Relaxed structures: SrSi2

The outermost plane of Si on both faces of a (001) film of SrSi2 was replaced by Ga, Ge or Pb. The film has 15 atoms in its cell. They relaxed, at the in-plane lattice that an earlier step gave it.

A (001) film of SrSi2, about 8 Å thick, relaxed in PBEsol (GPAW):
15
Lattice="6.4822 0 0 0 6.4822 0 0 0 20.1121" pbc="T T F"
Si 0.962 1.154 6.568
Sr 2.508 3.889 6.806
Si 5.91 2.845 7.162
Si 2.706 0.537 8.017
Sr 5.633 5.76 8.346
Si 4.359 2.123 8.827
Si 2.178 5.407 9.704
Sr 0.833 2.454 10.056
Si 3.787 3.798 10.408
Si 0.502 5.98 11.285
Sr 4.14 0.772 11.766
Si 5.398 4.326 12.095
Si 1.224 1.049 12.95
Sr 2.268 4.129 13.306
Si 6.015 2.583 13.545

A (001) film of SrSi2, about 8 Å thick, with Ga for the outermost Si, relaxed in PBEsol (GPAW):
15
Lattice="6.4822 0 0 0 6.4822 0 0 0 19.9113" pbc="T T F"
Si 5.753 3.189 6.696
Sr 2.448 4.021 6.737
Ga 0.568 1.161 6.84
Si 2.749 0.642 7.903
Si 4.531 2.208 8.536
Sr 5.529 5.596 8.54
Si 2.113 5.438 9.578
Sr 0.859 2.48 9.956
Si 3.817 3.734 10.333
Sr 3.976 0.667 11.371
Si 0.588 6.152 11.375
Si 5.503 4.37 12.008
Ga 6.023 2.188 13.071
Si 1.568 0.891 13.215
Sr 2.4 4.068 13.174

A (001) film of SrSi2, about 8 Å thick, with Ge for the outermost Si, relaxed in PBEsol (GPAW):
15
Lattice="6.4822 0 0 0 6.4822 0 0 0 19.9113" pbc="T T F"
Ge 0.963 1.023 6.328
Sr 2.464 3.904 6.692
Si 5.962 2.83 7.074
Si 2.742 0.549 7.926
Sr 5.638 5.734 8.263
Si 4.379 2.156 8.695
Si 2.188 5.424 9.597
Sr 0.85 2.471 9.956
Si 3.803 3.808 10.314
Si 0.536 5.999 11.216
Sr 4.113 0.777 11.648
Si 5.41 4.362 11.986
Si 1.21 1.1 12.837
Sr 2.283 4.084 13.219
Ge 5.885 2.583 13.583

A (001) film of SrSi2, about 8 Å thick, with Pb for the outermost Si, relaxed in PBEsol (GPAW):
15
Lattice="6.4822 0 0 0 6.4822 0 0 0 19.9113" pbc="T T F"
Pb 0.992 0.84 5.832
Sr 2.456 3.945 6.681
Si 6.011 2.799 7.07
Si 2.765 0.557 7.937
Sr 5.666 5.707 8.294
Si 4.39 2.191 8.633
Si 2.18 5.436 9.592
Sr 0.868 2.489 9.956
Si 3.815 3.8 10.319
Si 0.571 6.011 11.278
Sr 4.087 0.804 11.617
Si 5.419 4.386 11.975
Si 1.179 1.15 12.841
Sr 2.324 4.077 13.23
Pb 5.702 2.613 14.08
